Relaxed structures: Sc2GaAlO6

A uniaxial stress strained Sc2GaAlO6 along [0001]. Positive strain is tensile. The atoms and the rest of the lattice relaxed, so that the only stress is the imposed one.

Sc2GaAlO6 (P-6m2), -1.6% uniaxial strain along [0001], relaxed in PBEsol (Quantum ESPRESSO):
{"group": "P-6m2", "cell": {"a": 3.271, "c": 11.422}, "sites": [["Al", "1a", 0, 0, 0], ["Ga", "1d", "1/3", "2/3", 0.5], ["O", "1e", "2/3", "1/3", 0], ["O", "1f", "2/3", "1/3", 0.5], ["O", "2g", 0, 0, 0.1608], ["O", "2h", "1/3", "2/3", 0.33], ["Sc", "2i", "2/3", "1/3", 0.245]]}

Sc2GaAlO6 (P-6m2), -0.8% uniaxial strain along [0001], relaxed in PBEsol (Quantum ESPRESSO):
{"group": "P-6m2", "cell": {"a": 3.262, "c": 11.515}, "sites": [["Al", "1a", 0, 0, 0], ["Ga", "1d", "1/3", "2/3", 0.5], ["O", "1e", "2/3", "1/3", 0], ["O", "1f", "2/3", "1/3", 0.5], ["O", "2g", 0, 0, 0.1604], ["O", "2h", "1/3", "2/3", 0.3303], ["Sc", "2i", "2/3", "1/3", 0.245]]}

Sc2GaAlO6 (P-6m2), +0.8% uniaxial strain along [0001], relaxed in PBEsol (Quantum ESPRESSO):
{"group": "P-6m2", "cell": {"a": 3.247, "c": 11.701}, "sites": [["Al", "1a", 0, 0, 0], ["Ga", "1d", "1/3", "2/3", 0.5], ["O", "1e", "2/3", "1/3", 0], ["O", "1f", "2/3", "1/3", 0.5], ["O", "2g", 0, 0, 0.1597], ["O", "2h", "1/3", "2/3", 0.3309], ["Sc", "2i", "2/3", "1/3", 0.2449]]}

Sc2GaAlO6 (P-6m2), +1.6% uniaxial strain along [0001], relaxed in PBEsol (Quantum ESPRESSO):
{"group": "P-6m2", "cell": {"a": 3.239, "c": 11.794}, "sites": [["Al", "1a", 0, 0, 0], ["Ga", "1d", "1/3", "2/3", 0.5], ["O", "1e", "2/3", "1/3", 0], ["O", "1f", "2/3", "1/3", 0.5], ["O", "2g", 0, 0, 0.1594], ["O", "2h", "1/3", "2/3", 0.3311], ["Sc", "2i", "2/3", "1/3", 0.2449]]}

Sc2GaAlO6 (P-6m2), +1.6% uniaxial strain along [0001], other dimensions held, relaxed in PBEsol (Quantum ESPRESSO):
{"group": "P-6m2", "cell": {"a": 3.254, "c": 11.794}, "sites": [["Al", "1a", 0, 0, 0], ["Ga", "1d", "1/3", "2/3", 0.5], ["O", "1e", "2/3", "1/3", 0], ["O", "1f", "2/3", "1/3", 0.5], ["O", "2g", 0, 0, 0.1595], ["O", "2h", "1/3", "2/3", 0.3309], ["Sc", "2i", "2/3", "1/3", 0.2448]]}
